Relaxed structures: HgTl2SnI4

In HgTl2SnI4, a fraction x of the Tl atoms was replaced by In. Every composition used one cell of 8 atoms with 2 of these sites, and the atoms and the lattice relaxed.

HgTl2SnI4 (C2/m), relaxed in BLYP (VASP) (doubtful: it relaxed to a cell whose proportions differ from the given one's by over 8%):
{"group": "C2/m", "cell": {"a": 16.705, "b": 4.95, "c": 10.629, "beta": 112.91}, "sites": [["Hg", "2a", 0, 0, 0], ["I", "4i", 0.1118, 0, 0.4332], ["I", "4i", 0.1442, 0.5, 0.8162], ["Sn", "2d", 0, 0.5, 0.5], ["Tl", "4i", 0.2267, 0.5, 0.2259]]}

HgTl2SnI4 (C2/m), relaxed in OFR2 (VASP):
{"group": "C2/m", "cell": {"a": 14.104, "b": 4.652, "c": 9.878, "beta": 112.33}, "sites": [["Hg", "2a", 0, 0, 0], ["I", "4i", 0.1261, 0, 0.4312], ["I", "4i", 0.1507, 0.5, 0.8267], ["Sn", "2d", 0, 0.5, 0.5], ["Tl", "4i", 0.1859, 0.5, 0.1986]]}

HgTl2SnI4 (C2/m), relaxed in r2SCAN+SOC (our DFT code):
{"group": "C2/m", "cell": {"a": 14.489, "b": 4.697, "c": 10.05, "beta": 112.43}, "sites": [["Hg", "2a", 0, 0, 0], ["I", "4i", 0.1244, 0, 0.4307], ["I", "4i", 0.151, 0.5, 0.8248], ["Sn", "2d", 0, 0.5, 0.5], ["Tl", "4i", 0.1882, 0.5, 0.1978]]}

HgTlInSnI4 (Cm), relaxed in PBEsol (our DFT code):
{"group": "Cm", "cell": {"a": 13.708, "b": 4.643, "c": 9.857, "beta": 113.06}, "sites": [["Hg", "2a", 0.492, 0.5, 0.9907], ["I", "2a", 0.1283, 0, 0.4312], ["I", "2a", 0.1619, 0.5, 0.8282], ["I", "2a", 0.3446, 0, 0.172], ["I", "2a", 0.3747, 0.5, 0.5749], ["In", "2a", 0.3245, 0, 0.8115], ["Sn", "2a", 0.4996, 0, 0.4998], ["Tl", "2a", 0.1743, 0.5, 0.1917]]}

HgTlInSnI4 (Cm), relaxed in BLYP (VASP) (doubtful: it relaxed to a cell whose proportions differ from the given one's by over 8%):
{"group": "Cm", "cell": {"a": 16.835, "b": 4.924, "c": 10.816, "beta": 113.98}, "sites": [["Hg", "2a", 0.4913, 0.5, 0.9926], ["I", "2a", 0.1157, 0, 0.437], ["I", "2a", 0.1472, 0.5, 0.8172], ["I", "2a", 0.3562, 0, 0.1878], ["I", "2a", 0.3925, 0.5, 0.5637], ["In", "2a", 0.269, 0, 0.7741], ["Sn", "2a", 0.0003, 0.5, 0.4969], ["Tl", "2a", 0.2278, 0.5, 0.2306]]}

HgTlInSnI4 (Cm), relaxed in OFR2 (VASP):
{"group": "Cm", "cell": {"a": 13.945, "b": 4.641, "c": 9.908, "beta": 112.99}, "sites": [["Hg", "2a", 0.4934, 0.5, 0.9895], ["I", "2a", 0.127, 0, 0.4317], ["I", "2a", 0.1599, 0.5, 0.8271], ["I", "2a", 0.3469, 0, 0.1736], ["I", "2a", 0.375, 0.5, 0.5718], ["In", "2a", 0.3198, 0, 0.811], ["Sn", "2a", 0.4991, 0, 0.4992], ["Tl", "2a", 0.1789, 0.5, 0.1961]]}

HgTlInSnI4 (Cm), relaxed in r2SCAN+SOC (our DFT code):
{"group": "Cm", "cell": {"a": 14.328, "b": 4.684, "c": 10.093, "beta": 113.07}, "sites": [["Hg", "2a", 0.4933, 0.5, 0.9895], ["I", "2a", 0.1254, 0, 0.4295], ["I", "2a", 0.1595, 0.5, 0.8251], ["I", "2a", 0.3464, 0, 0.1757], ["I", "2a", 0.3768, 0.5, 0.5706], ["In", "2a", 0.3184, 0, 0.8151], ["Sn", "2a", 0.4995, 0, 0.4984], ["Tl", "2a", 0.1808, 0.5, 0.1961]]}

HgTlInSnI4 (Cm), relaxed in HSE06 (VASP):
{"group": "Cm", "cell": {"a": 14.977, "b": 4.693, "c": 10.156, "beta": 113.4}, "sites": [["Hg", "2a", 0.4895, 0.5, 0.9904], ["I", "2a", 0.125, 0, 0.437], ["I", "2a", 0.1552, 0.5, 0.825], ["I", "2a", 0.3517, 0, 0.1786], ["I", "2a", 0.3797, 0.5, 0.5655], ["In", "2a", 0.3014, 0, 0.7968], ["Sn", "2a", 0, 0.5, 0.4988], ["Tl", "2a", 0.1975, 0.5, 0.208]]}

HgIn2SnI4 (C2/m), relaxed in PBEsol (our DFT code):
{"group": "C2/m", "cell": {"a": 13.347, "b": 4.621, "c": 9.884, "beta": 112.11}, "sites": [["Hg", "2a", 0, 0, 0], ["I", "4i", 0.124, 0, 0.4154], ["I", "4i", 0.1642, 0.5, 0.8245], ["In", "4i", 0.1605, 0.5, 0.1732], ["Sn", "2d", 0, 0.5, 0.5]]}

HgIn2SnI4 (C2/m), relaxed in r2SCAN+SOC (our DFT code):
{"group": "C2/m", "cell": {"a": 13.953, "b": 4.656, "c": 10.125, "beta": 112.1}, "sites": [["Hg", "2a", 0, 0, 0], ["I", "4i", 0.1212, 0, 0.4157], ["I", "4i", 0.1643, 0.5, 0.82], ["In", "4i", 0.1639, 0.5, 0.1697], ["Sn", "2d", 0, 0.5, 0.5]]}

HgIn2SnI4 (C2/m), relaxed in HSE06 (VASP):
{"group": "C2/m", "cell": {"a": 14.794, "b": 4.679, "c": 10.174, "beta": 114.1}, "sites": [["Hg", "2a", 0, 0, 0], ["I", "4i", 0.1237, 0, 0.4364], ["I", "4i", 0.1558, 0.5, 0.824], ["In", "4i", 0.1941, 0.5, 0.203], ["Sn", "2d", 0, 0.5, 0.5]]}
